Relaxed structures: Ca5Sn3H

One point defect at a time was put into Ca5Sn3H: H vacancy; Ca vacancy (4-fold site). The perfect cell has 36 atoms. Its lattice was held, and the atoms relaxed.

A neutral H vacancy in Ca5Sn3H (Fmmm), 36-atom cell, relaxed in r2SCAN:
{"group": "Amm2", "cell": {"a": 11.559, "b": 11.559, "c": 14.916}, "sites": [["Ca", "4c", 0.1614, 0, 0.6002], ["Ca", "4c", 0.1781, 0, 0.8931], ["Ca", "4c", 0.3375, 0, 0.099], ["Ca", "4c", 0.3379, 0, 0.4009], ["Ca", "4d", 0, 0.1629, 0.4015], ["Ca", "4d", 0, 0.1772, 0.1083], ["Ca", "4e", 0.5, 0.1609, 0.8994], ["Ca", "4e", 0.5, 0.163, 0.5979], ["Ca", "8f", 0.2517, 0.2495, 0.25], ["H", "2a", 0, 0, 0.5013], ["H", "2b", 0.5, 0, 0.4991], ["H", "2b", 0.5, 0, 0.9987], ["Sn", "4c", 0.1258, 0, 0.2484], ["Sn", "4c", 0.375, 0, 0.7461], ["Sn", "4d", 0, 0.1247, 0.7554], ["Sn", "4e", 0.5, 0.1259, 0.2502], ["Sn", "8f", 0.2469, 0.2474, 0.0001]]}

A neutral H vacancy in Ca5Sn3H (Fmmm), 36-atom cell, relaxed in PBEsol:
{"group": "Amm2", "cell": {"a": 11.453, "b": 11.453, "c": 14.682}, "sites": [["Ca", "4c", 0.161, 0, 0.5996], ["Ca", "4c", 0.1764, 0, 0.8947], ["Ca", "4c", 0.3378, 0, 0.0986], ["Ca", "4c", 0.3379, 0, 0.4016], ["Ca", "4d", 0, 0.1623, 0.4018], ["Ca", "4d", 0, 0.1756, 0.1067], ["Ca", "4e", 0.5, 0.1608, 0.9], ["Ca", "4e", 0.5, 0.1631, 0.5971], ["Ca", "8f", 0.2514, 0.2496, 0.25], ["H", "2a", 0, 0, 0.501], ["H", "2b", 0.5, 0, 0.4993], ["H", "2b", 0.5, 0, 0.9989], ["Sn", "4c", 0.1268, 0, 0.2483], ["Sn", "4c", 0.3742, 0, 0.7461], ["Sn", "4d", 0, 0.1257, 0.7553], ["Sn", "4e", 0.5, 0.1268, 0.2503], ["Sn", "8f", 0.2473, 0.2478, 0.0001]]}

A neutral Ca vacancy (4-fold site) in Ca5Sn3H (Fmmm), 36-atom cell, relaxed in r2SCAN:
{"group": "C2/m", "cell": {"a": 11.559, "b": 14.916, "c": 11.559, "beta": 90.0}, "sites": [["Ca", "2b", 0, 0.5, 0], ["Ca", "2c", 0, 0, 0.5], ["Ca", "2d", 0, 0.5, 0.5], ["Ca", "8j", 0.0861, 0.1525, 0.7577], ["Ca", "8j", 0.0901, 0.3487, 0.2505], ["Ca", "8j", 0.2402, 0.1502, 0.0852], ["Ca", "8j", 0.2492, 0.1531, 0.4102], ["H", "8j", 0.2497, 0.2498, 0.2477], ["Sn", "4g", 0, 0.2631, 0], ["Sn", "4h", 0, 0.2513, 0.5], ["Sn", "4i", 0.1217, 0, 0.2479], ["Sn", "4i", 0.1279, 0.5, 0.7509], ["Sn", "4i", 0.245, 0, 0.8767], ["Sn", "4i", 0.2478, 0, 0.6262]]}

A neutral Ca vacancy (4-fold site) in Ca5Sn3H (Fmmm), 36-atom cell, relaxed in PBEsol:
{"group": "C2/m", "cell": {"a": 11.453, "b": 14.682, "c": 11.453, "beta": 90.0}, "sites": [["Ca", "2b", 0, 0.5, 0], ["Ca", "2c", 0, 0, 0.5], ["Ca", "2d", 0, 0.5, 0.5], ["Ca", "8j", 0.0864, 0.1539, 0.7567], ["Ca", "8j", 0.0904, 0.349, 0.2505], ["Ca", "8j", 0.2403, 0.1512, 0.0857], ["Ca", "8j", 0.2485, 0.153, 0.4103], ["H", "8j", 0.2496, 0.2497, 0.2479], ["Sn", "4g", 0, 0.2633, 0], ["Sn", "4h", 0, 0.2518, 0.5], ["Sn", "4i", 0.1192, 0, 0.2458], ["Sn", "4i", 0.1277, 0.5, 0.7514], ["Sn", "4i", 0.2426, 0, 0.8788], ["Sn", "4i", 0.2473, 0, 0.6257]]}
